Computed properties of SnAl2O4 (Ama2)

SnAl2O4 was modelled from PbAl2O4 (Ama2) by replacing Pb by Sn.

PBEsol: plane-wave DFT, gave the structure
SevenNet-0+D3(BJ): machine-learned potential, relaxed for itself
r2SCAN: meta-GGA DFT, relaxed for itself

Computing times, on virtual CPUs of a shared Intel Xeon (Granite Rapids) server
Method | k-points | One run
PBEsol | 3×6×6 | 1.8 min on 1 CPU
r2SCAN | 3×6×6 | 40 s on 1 CPU
SevenNet-0+D3(BJ) | n/a | under 1 s on 1 CPU
One run is the wall time to compute the 14-atom cell from scratch, at fixed geometry with those k-points, plus any analysis of its bands, orbitals and charges, which differs between methods.

{"space_group": "Ama2 (No. 40)", "abc_angstrom": [8.324, 9.338, 5.031], "angles": [90, 90, 90], "sites": [["O", "4b", 0.75, 0.1856, 0.3306], ["O", "4a", 0, 0, 0.3625], ["O", "8c", 0.0652, 0.3061, 0.3184], ["Al", "8c", 0.5533, 0.1709, 0.4698], ["Sn", "4b", 0.25, 0.4547, 0.4956]]}

Al has 4 O at 1.74 to 1.79 Å; Sn has 3 O at 2.13 to 2.26 Å.

Property | PBEsol | SevenNet-0+D3(BJ) | r2SCAN
Band gap (eV) | 3.53 | n/a | 4.07
Formation energy (eV/atom) | −2.499 | −2.558 | −2.684
Volume per atom (Å³) | 13.97 | 14.15 | 14.04
Bulk modulus (GPa) | n/a | 60 | n/a
Harmonic-mean electron mass (m_e) | 0.892 | n/a | n/a
Harmonic-mean hole mass (m_e) | 1.66 | n/a | 1.72

In PBEsol the gap is direct; the valence edge is mainly O p and Sn s.

At 0 K, SevenNet-0+D3(BJ) finds no imaginary vibration in a supercell of 56 atoms.